Cu3CeBi2 (P-3m1)

This crystal was built from Li3CeBi2 (P-3m1) by replacing Li by Cu.

Structure relaxed by PBEsol in a DFT program. Relaxed separately: the hybrid HSE06, the machine-learned potential PET-OMat-S and r2SCAN.

Computing times, on virtual CPUs of a shared AMD EPYC server
Method | k-points | One run
PBEsol | 10×10×5 | 82 s on 2 CPUs
r2SCAN | 10×10×5 | 70 s on 2 CPUs
HSE06 | 10×10×5 | 5.2 min on 16 CPUs
HISS | 10×10×5 | 6.9 min on 16 CPUs
PET-OMat-S | n/a | under 1 s on 1 CPU
One run is the wall time to compute the 6-atom cell from scratch, at fixed geometry with those k-points, plus any analysis of its bands, orbitals and charges, which differs between methods.

A machine-learned potential finds that this structure, once disturbed, distorts and gains at least 36 meV per atom. HSE06 tends to make a metal's bands too wide and its moments too large, so a GGA is often nearer to measurement. The density of states is a broadened average over interpolated bands, and can be 20% or more from the value at the Fermi level itself. Bulk Cu3CeBi2 was computed with parallel spins. At its relaxed geometry under PBEsol, the lower of two antiparallel starts ends within 15 meV per magnetic atom, so the true order is left open.

Property | PBEsol | HSE06 | PET-OMat-S | r2SCAN
Formation energy (eV/atom) | −0.064 | −0.284 | −0.061 | −0.138
Spin moment per atom (μB) | 0.16 | 0.19 | n/a | 0.18
Volume per atom (Å³) | 20.42 | 21.65 | 21.58 | 21.38
Density of states at E_F (states/eV per atom) | 1.37 | 0.64 | n/a | 0.83
Highest phonon at Γ (cm⁻¹) | 155 | n/a | 136 | n/a

It has no band gap in PBEsol, and the states at the Fermi level are mainly Ce f. It has none in HSE06 or HISS either.

At 0 K, PBEsol finds no imaginary vibration at the zone centre, though PET-OMat-S finds it unstable against strain.

Trigonal, P-3m1 (No. 164), with a = 4.389 Å, c = 7.341 Å
Cu 1a (0, 0, 0), 2d (1/3, 2/3, 0.128)
Ce 1b (0, 0, 1/2)
Bi 2d (2/3, 1/3, 0.245)